Relaxed structures: BaMnCO3F2

One point defect at a time was put into BaMnCO3F2: Mn vacancy; Ba vacancy. The perfect cell has 48 atoms. Its lattice was held, and the atoms relaxed.

BaMnCO3F2 (P63/m), spin-polarized, relaxed in r2SCAN:
{"group": "P6_3/m", "cell": {"a": 4.915, "c": 9.83}, "sites": [["Ba", "2b", 0, 0, 0], ["C", "2d", "1/3", "2/3", 0.75], ["F", "4f", "1/3", "2/3", 0.0423], ["Mn", "2c", "1/3", "2/3", 0.25], ["O", "6h", 0.1253, 0.3737, 0.75]]}

BaMnCO3F2 (P63/m), spin-polarized, relaxed in PBEsol:
{"group": "P6_3/m", "cell": {"a": 4.895, "c": 9.73}, "sites": [["Ba", "2b", 0, 0, 0], ["C", "2c", "1/3", "2/3", 0.25], ["F", "4f", "1/3", "2/3", 0.5408], ["Mn", "2d", "1/3", "2/3", 0.75], ["O", "6h", 0.1203, 0.7475, 0.25]]}

BaMnCO3F2 (P63/m), spin-polarized, relaxed in r2SCAN+rVV10:
{"group": "P6_3/m", "cell": {"a": 4.893, "c": 9.708}, "sites": [["Ba", "2b", 0, 0, 0], ["C", "2d", "1/3", "2/3", 0.75], ["F", "4f", "1/3", "2/3", 0.0403], ["Mn", "2c", "1/3", "2/3", 0.25], ["O", "6h", 0.1262, 0.3719, 0.75]]}

A neutral Mn vacancy in BaMnCO3F2 (P63/m), 48-atom cell, spin-polarized, relaxed in r2SCAN:
{"group": "P-6", "cell": {"a": 8.513, "c": 9.83}, "sites": [["Ba", "6l", 0.3054, 0.3011, 0.2408], ["C", "1b", 0, 0, 0.5], ["C", "1d", "1/3", "2/3", 0.5], ["C", "1f", "2/3", "1/3", 0.5], ["C", "3j", 0.3473, 0.0027, 0], ["F", "2g", 0, 0, 0.233], ["F", "2h", "1/3", "2/3", 0.1855], ["F", "2i", "2/3", "1/3", 0.1933], ["F", "6l", 0.0044, 0.3464, 0.2956], ["Mn", "1c", "1/3", "2/3", 0], ["Mn", "1e", "2/3", "1/3", 0], ["Mn", "3k", 0.005, 0.3483, 0.5], ["O", "3j", 0.1696, 0.3968, 0], ["O", "3j", 0.3022, 0.1218, 0], ["O", "3j", 0.5167, 0.0466, 0], ["O", "3k", 0.0567, 0.8859, 0.5], ["O", "3k", 0.1705, 0.6384, 0.5], ["O", "3k", 0.4977, 0.2861, 0.5]]}

A neutral Mn vacancy in BaMnCO3F2 (P63/m), 48-atom cell, spin-polarized, relaxed in PBEsol:
{"group": "P-6", "cell": {"a": 8.479, "c": 9.73}, "sites": [["Ba", "6l", 0.3043, 0.0034, 0.2617], ["C", "1a", 0, 0, 0], ["C", "1c", "1/3", "2/3", 0], ["C", "1e", "2/3", "1/3", 0], ["C", "3k", 0.346, 0.3429, 0.5], ["F", "2g", 0, 0, 0.2676], ["F", "2h", "1/3", "2/3", 0.3099], ["F", "2i", "2/3", "1/3", 0.3042], ["F", "6l", 0.0036, 0.6627, 0.2031], ["Mn", "1d", "1/3", "2/3", 0.5], ["Mn", "1f", "2/3", "1/3", 0.5], ["Mn", "3j", 0.0036, 0.6596, 0], ["O", "3j", 0.0554, 0.1718, 0], ["O", "3j", 0.166, 0.5376, 0], ["O", "3j", 0.4956, 0.214, 0], ["O", "3k", 0.1695, 0.7761, 0.5], ["O", "3k", 0.3024, 0.1776, 0.5], ["O", "3k", 0.5163, 0.4702, 0.5]]}

A neutral Mn vacancy in BaMnCO3F2 (P63/m), 48-atom cell, spin-polarized, relaxed in r2SCAN+rVV10:
{"group": "P-6", "cell": {"a": 8.475, "c": 9.708}, "sites": [["Ba", "6l", 0.3062, 0.3027, 0.2415], ["C", "1b", 0, 0, 0.5], ["C", "1d", "1/3", "2/3", 0.5], ["C", "1f", "2/3", "1/3", 0.5], ["C", "3j", 0.3463, 0.0027, 0], ["F", "2g", 0, 0, 0.233], ["F", "2h", "1/3", "2/3", 0.1878], ["F", "2i", "2/3", "1/3", 0.1951], ["F", "6l", 0.0037, 0.3481, 0.2935], ["Mn", "1c", "1/3", "2/3", 0], ["Mn", "1e", "2/3", "1/3", 0], ["Mn", "3k", 0.0043, 0.3491, 0.5], ["O", "3j", 0.1703, 0.3959, 0], ["O", "3j", 0.3015, 0.1226, 0], ["O", "3j", 0.5165, 0.0464, 0], ["O", "3k", 0.0574, 0.8858, 0.5], ["O", "3k", 0.1707, 0.6408, 0.5], ["O", "3k", 0.4978, 0.2891, 0.5]]}

A neutral Ba vacancy in BaMnCO3F2 (P63/m), 48-atom cell, spin-polarized, relaxed in r2SCAN:
{"group": "P-1", "cell": {"a": 8.513, "b": 8.513, "c": 9.83, "alpha": 90.0, "beta": 90.0, "gamma": 120.0}, "sites": [["Ba", "1b", 0, 0, 0.5], ["Ba", "2i", 0.3324, 0.6671, 0.5014], ["Ba", "2i", 0.3324, 0.667, 0.9978], ["C", "2i", 0.002, 0.3397, 0.7436], ["C", "2i", 0.3383, 0.9993, 0.7435], ["C", "2i", 0.3395, 0.3383, 0.2567], ["F", "2i", 0.002, 0.3522, 0.0521], ["F", "2i", 0.01, 0.3372, 0.4478], ["F", "2i", 0.328, 0.9911, 0.4475], ["F", "2i", 0.3383, 0.3278, 0.553], ["F", "2i", 0.3514, 0.9996, 0.0523], ["F", "2i", 0.3527, 0.3513, 0.9464], ["Mn", "2i", 0.0055, 0.3246, 0.2453], ["Mn", "2i", 0.3203, 0.9955, 0.2453], ["Mn", "2i", 0.3265, 0.3207, 0.7542], ["O", "2i", 0.0489, 0.2188, 0.7364], ["O", "2i", 0.1212, 0.5089, 0.7443], ["O", "2i", 0.1678, 0.7098, 0.2509], ["O", "2i", 0.1711, 0.9541, 0.7363], ["O", "2i", 0.2171, 0.1711, 0.2635], ["O", "2i", 0.2922, 0.4601, 0.2513], ["O", "2i", 0.3866, 0.8788, 0.7443], ["O", "2i", 0.4598, 0.1686, 0.749], ["O", "2i", 0.4918, 0.614, 0.7439]]}

A neutral Ba vacancy in BaMnCO3F2 (P63/m), 48-atom cell, spin-polarized, relaxed in PBEsol:
{"group": "P-1", "cell": {"a": 8.479, "b": 8.479, "c": 9.73, "alpha": 90.0, "beta": 90.0, "gamma": 120.0}, "sites": [["Ba", "1b", 0, 0, 0.5], ["Ba", "2i", 0.3333, 0.6668, 0.0017], ["Ba", "2i", 0.3333, 0.6668, 0.4988], ["C", "2i", 0.0022, 0.339, 0.2572], ["C", "2i", 0.3368, 0.9979, 0.2572], ["C", "2i", 0.339, 0.3369, 0.7427], ["F", "2i", 0.0019, 0.3534, 0.9476], ["F", "2i", 0.0109, 0.339, 0.5505], ["F", "2i", 0.3282, 0.9893, 0.5505], ["F", "2i", 0.339, 0.3282, 0.4494], ["F", "2i", 0.3515, 0.9982, 0.9477], ["F", "2i", 0.3534, 0.3517, 0.0525], ["Mn", "2i", 0.005, 0.3273, 0.7536], ["Mn", "2i", 0.3223, 0.9952, 0.7537], ["Mn", "2i", 0.3273, 0.3224, 0.2464], ["O", "2i", 0.0502, 0.218, 0.2643], ["O", "2i", 0.122, 0.5097, 0.2563], ["O", "2i", 0.1679, 0.9499, 0.2643], ["O", "2i", 0.1689, 0.7111, 0.7485], ["O", "2i", 0.2179, 0.168, 0.7357], ["O", "2i", 0.2891, 0.458, 0.7484], ["O", "2i", 0.3877, 0.878, 0.2562], ["O", "2i", 0.4578, 0.1689, 0.2515], ["O", "2i", 0.4903, 0.6124, 0.2563]]}

A neutral Ba vacancy in BaMnCO3F2 (P63/m), 48-atom cell, spin-polarized, relaxed in r2SCAN+rVV10:
{"group": "P-1", "cell": {"a": 8.475, "b": 8.475, "c": 9.708, "alpha": 90.0, "beta": 90.0, "gamma": 120.0}, "sites": [["Ba", "1b", 0, 0, 0.5], ["Ba", "2i", 0.331, 0.6682, 0.5013], ["Ba", "2i", 0.3313, 0.6678, 0.9978], ["C", "2i", 0.0023, 0.3402, 0.7451], ["C", "2i", 0.3387, 0.0007, 0.7448], ["C", "2i", 0.3396, 0.3392, 0.2557], ["F", "2i", 0.0027, 0.3504, 0.0475], ["F", "2i", 0.0084, 0.3357, 0.4494], ["F", "2i", 0.3291, 0.9935, 0.4489], ["F", "2i", 0.3377, 0.3285, 0.5531], ["F", "2i", 0.3495, 0, 0.0478], ["F", "2i", 0.3512, 0.3494, 0.9485], ["Mn", "2i", 0.0053, 0.3225, 0.2435], ["Mn", "2i", 0.3194, 0.9965, 0.2435], ["Mn", "2i", 0.3266, 0.3206, 0.755], ["O", "2i", 0.0489, 0.2183, 0.7388], ["O", "2i", 0.1222, 0.5098, 0.7459], ["O", "2i", 0.1681, 0.7095, 0.2505], ["O", "2i", 0.1714, 0.9577, 0.7379], ["O", "2i", 0.2149, 0.1718, 0.2619], ["O", "2i", 0.294, 0.4629, 0.251], ["O", "2i", 0.3854, 0.8785, 0.7459], ["O", "2i", 0.4622, 0.1705, 0.7497], ["O", "2i", 0.4914, 0.6148, 0.745]]}
